Relaxed structures: Ba3ZnP2O

In Ba3ZnP2O, every Zn atom was replaced by Mg or Cd. Each began in the structure of Ba3ZnP2O, and the atoms and the lattice relaxed within its symmetry.

Ba3ZnP2O (P4/mmm), unstable to distortion according to a learned potential, relaxed in PBE (GPAW):
{"group": "P4/mmm", "cell": {"a": 4.602, "c": 10.514}, "sites": [["Ba", "1d", 0.5, 0.5, 0.5], ["Ba", "2g", 0, 0, 0.2497], ["O", "1b", 0, 0, 0.5], ["P", "2h", 0.5, 0.5, 0.2106], ["Zn", "1c", 0.5, 0.5, 0]]}

Ba3ZnP2O (P4/mmm), unstable to distortion according to a learned potential, relaxed in PBEsol+U (VASP):
{"group": "P4/mmm", "cell": {"a": 4.507, "c": 10.34}, "sites": [["Ba", "1d", 0.5, 0.5, 0.5], ["Ba", "2g", 0, 0, 0.2501], ["O", "1b", 0, 0, 0.5], ["P", "2h", 0.5, 0.5, 0.2098], ["Zn", "1c", 0.5, 0.5, 0]]}

Ba3MgP2O (P4/mmm), unstable to distortion according to a learned potential, relaxed in PBEsol+U (VASP):
{"group": "P4/mmm", "cell": {"a": 4.495, "c": 10.841}, "sites": [["Ba", "1d", 0.5, 0.5, 0.5], ["Ba", "2g", 0, 0, 0.2625], ["Mg", "1c", 0.5, 0.5, 0], ["O", "1b", 0, 0, 0.5], ["P", "2h", 0.5, 0.5, 0.2194]]}

Ba3CdP2O (P4/mmm), unstable to distortion according to a learned potential, relaxed in PBEsol+U (VASP):
{"group": "P4/mmm", "cell": {"a": 4.518, "c": 10.728}, "sites": [["Ba", "1d", 0.5, 0.5, 0.5], ["Ba", "2g", 0, 0, 0.2603], ["Cd", "1c", 0.5, 0.5, 0], ["O", "1b", 0, 0, 0.5], ["P", "2h", 0.5, 0.5, 0.2218]]}

Ba3CdP2O (P4/mmm), held on the lattice of Ba3ZnP2O, relaxed in PBE (GPAW):
{"group": "P4/mmm", "cell": {"a": 4.602, "c": 10.514}, "sites": [["Ba", "1d", 0.5, 0.5, 0.5], ["Ba", "2g", 0, 0, 0.2553], ["Cd", "1c", 0.5, 0.5, 0], ["O", "1b", 0, 0, 0.5], ["P", "2h", 0.5, 0.5, 0.2229]]}

Ba3CdP2O (P4/mmm), held on the lattice of Ba3ZnP2O, relaxed in PBEsol+U (VASP):
{"group": "P4/mmm", "cell": {"a": 4.507, "c": 10.34}, "sites": [["Ba", "1d", 0.5, 0.5, 0.5], ["Ba", "2g", 0, 0, 0.2557], ["Cd", "1c", 0.5, 0.5, 0], ["O", "1b", 0, 0, 0.5], ["P", "2h", 0.5, 0.5, 0.2241]]}
